Relaxed structures: KNaCd2Bi2

In KNaCd2Bi2, a fraction x of the Bi atoms was replaced by As. Every composition used one cell of 12 atoms with 4 of these sites, and the atoms and the lattice relaxed.

KNaCd2Bi2 (P4mm), relaxed in PBEsol (our DFT code):
{"group": "P4mm", "cell": {"a": 4.778, "c": 8.138}, "sites": [["Bi", "1a", 0, 0, 0.8675], ["Bi", "1b", 0.5, 0.5, 0.4143], ["Cd", "2c", 0, 0.5, 0.6423], ["K", "1b", 0.5, 0.5, 0.9851], ["Na", "1a", 0, 0, 0.324]]}

KNaCd2Bi2 (P4mm), relaxed in rMS-RPBEl (VASP):
{"group": "P4mm", "cell": {"a": 4.863, "c": 8.505}, "sites": [["Bi", "1a", 0, 0, 0.8522], ["Bi", "1b", 0.5, 0.5, 0.4183], ["Cd", "2c", 0, 0.5, 0.6389], ["K", "1b", 0.5, 0.5, 0.9887], ["Na", "1a", 0, 0, 0.3384]]}

KNaCd2Bi2 (P4mm), relaxed in HISS+SOC (our DFT code):
{"group": "P4mm", "cell": {"a": 4.828, "c": 8.299}, "sites": [["Bi", "1a", 0, 0, 0.418], ["Bi", "1b", 0.5, 0.5, 0.8616], ["Cd", "2c", 0, 0.5, 0.6417], ["K", "1a", 0, 0, 0.9905], ["Na", "1b", 0.5, 0.5, 0.3219]]}

K2Na2Cd4Bi3As (I4mm), relaxed in PBEsol (our DFT code):
{"group": "I4mm", "cell": {"a": 6.628, "c": 16.113}, "sites": [["As", "2a", 0, 0, 0.2166], ["Bi", "2a", 0, 0, 0.7025], ["Bi", "4b", 0, 0.5, 0.4333], ["Cd", "8c", 0.244, 0.244, 0.3178], ["K", "2a", 0, 0, 0.0054], ["K", "2a", 0, 0, 0.492], ["Na", "4b", 0, 0.5, 0.1604]]}

KNaCd2BiAs (Imm2), relaxed in PBEsol (our DFT code):
{"group": "Imm2", "cell": {"a": 6.453, "b": 6.544, "c": 16.101}, "sites": [["As", "2a", 0, 0, 0.2173], ["As", "2b", 0, 0.5, 0.9224], ["Bi", "2a", 0, 0, 0.7013], ["Bi", "2b", 0, 0.5, 0.4343], ["Cd", "8e", 0.2474, 0.2616, 0.8203], ["K", "2a", 0, 0, 0.0049], ["K", "2a", 0, 0, 0.4911], ["Na", "2b", 0, 0.5, 0.1645], ["Na", "2b", 0, 0.5, 0.6583]]}

KNaCd2BiAs (Imm2), relaxed in HISS+SOC (our DFT code):
{"group": "Imm2", "cell": {"a": 6.507, "b": 6.607, "c": 16.366}, "sites": [["As", "2a", 0, 0, 0.2196], ["As", "2b", 0, 0.5, 0.9184], ["Bi", "2a", 0, 0, 0.7028], ["Bi", "2b", 0, 0.5, 0.4324], ["Cd", "8e", 0.248, 0.261, 0.82], ["K", "2a", 0, 0, 0.0068], ["K", "2a", 0, 0, 0.4931], ["Na", "2b", 0, 0.5, 0.1647], ["Na", "2b", 0, 0.5, 0.6574]]}

K2Na2Cd4BiAs3 (I4mm), relaxed in PBEsol (our DFT code):
{"group": "I4mm", "cell": {"a": 6.406, "c": 15.647}, "sites": [["As", "2a", 0, 0, 0.4238], ["As", "4b", 0, 0.5, 0.2116], ["Bi", "2a", 0, 0, 0.9362], ["Cd", "8c", 0.2441, 0.2441, 0.3177], ["K", "4b", 0, 0.5, 0.0021], ["Na", "2a", 0, 0, 0.1574], ["Na", "2a", 0, 0, 0.66]]}

KNaCd2As2 (P4mm), relaxed in HISS+SOC (our DFT code):
{"group": "P4mm", "cell": {"a": 4.484, "c": 7.733}, "sites": [["As", "1a", 0, 0, 0.8535], ["As", "1b", 0.5, 0.5, 0.4272], ["Cd", "2c", 0, 0.5, 0.6424], ["K", "1b", 0.5, 0.5, 0.0038], ["Na", "1a", 0, 0, 0.3061]]}
